Relaxed structures: Cs2NaYBr6

In Cs2NaYBr6, every Na atom was replaced by Cu, Ag or In. Each began in the structure of Cs2NaYBr6, and the atoms and the lattice relaxed within its symmetry.

Cs2CuYBr6 (Fm-3m), unstable to distortion according to a learned potential, relaxed in PBEsol (VASP):
{"group": "Fm-3m", "cell": {"a": 10.804}, "sites": [["Br", "24e", 0, 0, 0.2561], ["Cs", "8c", 0.25, 0.25, 0.25], ["Cu", "4b", 0, 0, 0.5], ["Y", "4a", 0, 0, 0]]}

Cs2AgYBr6 (Fm-3m), relaxed in PBEsol (VASP):
{"group": "Fm-3m", "cell": {"a": 11.095}, "sites": [["Ag", "4b", 0, 0, 0.5], ["Br", "24e", 0, 0, 0.2486], ["Cs", "8c", 0.25, 0.25, 0.25], ["Y", "4a", 0, 0, 0]]}

Cs2InYBr6 (Fm-3m), unstable to distortion according to a learned potential, relaxed in PBEsol (VASP):
{"group": "Fm-3m", "cell": {"a": 11.687}, "sites": [["Br", "24e", 0, 0, 0.236], ["Cs", "8c", 0.25, 0.25, 0.25], ["In", "4b", 0, 0, 0.5], ["Y", "4a", 0, 0, 0]]}

Cs2InYBr6 (Fm-3m), held on the lattice of Cs2NaYBr6, relaxed in PBEsol (VASP):
{"group": "Fm-3m", "cell": {"a": 11.227}, "sites": [["Br", "24e", 0, 0, 0.2403], ["Cs", "8c", 0.25, 0.25, 0.25], ["In", "4b", 0, 0, 0.5], ["Y", "4a", 0, 0, 0]]}
